Crystal record: In2SeS (Pmn21)

The starting structure is that of InS (Pnnm), with half of the S replaced by Se in one ordered arrangement.

How was it computed?
VASP relaxed the cell in PBE, with PBE PAW potentials (S, Se, In_d), a 450 eV cutoff, Gaussian smearing of 0.02 eV. That geometry also served for the hybrid HSE06@PBE (GPAW). A copy was also relaxed with the machine-learned potential SevenNet-0.

Computing times, on virtual CPUs of a shared server
Method | k-points | One run
PBE (VASP) | 7×3×6 | not given
r2SCAN (GPAW) | 7×3×6 | 3.5 min on 6 CPUs
HSE06@PBE (GPAW) | 4×2×3 | 2.5 min on 2 CPUs
SevenNet-0 | n/a | under 1 s on 1 CPU
One run is the wall time to compute the 8-atom cell from scratch, at fixed geometry with those k-points, plus any analysis of its bands, orbitals and charges, which differs between methods.

The HSE06@PBE k-mesh misses a band edge, which was reached by a step of 0.22 eV along the PBE bands. The formation energy's elemental references include the S8 molecule. In PBE, the conduction edge lies off the points of symmetry and was only roughly located, which at times puts the electron mass 10% or more off.

What does the calculation predict?
Property | Method and value
Band gap (eV) | PBE gives 1.21, HSE06@PBE gives 1.81
Formation energy (eV/atom) | PBE gives −0.489, SevenNet-0 gives −0.495
Volume per atom (Å³) | PBE gives 27.58, SevenNet-0 gives 26.91
Mean static permittivity | PBE gives 16.2
Bulk modulus (GPa) | PBE gives 18, SevenNet-0 gives 24
Harmonic-mean electron mass (m_e) | PBE gives 0.335

In PBE the gap is indirect; the valence edge is mainly Se p and S p; the conduction edge is mainly In s and Se p.

What is known of its stability?
At 0 K, PBE finds no imaginary vibration at the zone centre.

Where are the atoms?
{"space_group": "Pmn21 (No. 31)", "abc_angstrom": [4.089, 10.861, 4.968], "angles": [90, 90, 90], "sites": [["S", "2a", 0, 0.0916, 0.063], ["Se", "2a", 0, 0.3985, 0.956], ["In", "2a", 0, 0.8739, 0.8738], ["In", "2a", 0, 0.6345, 0.1072]]}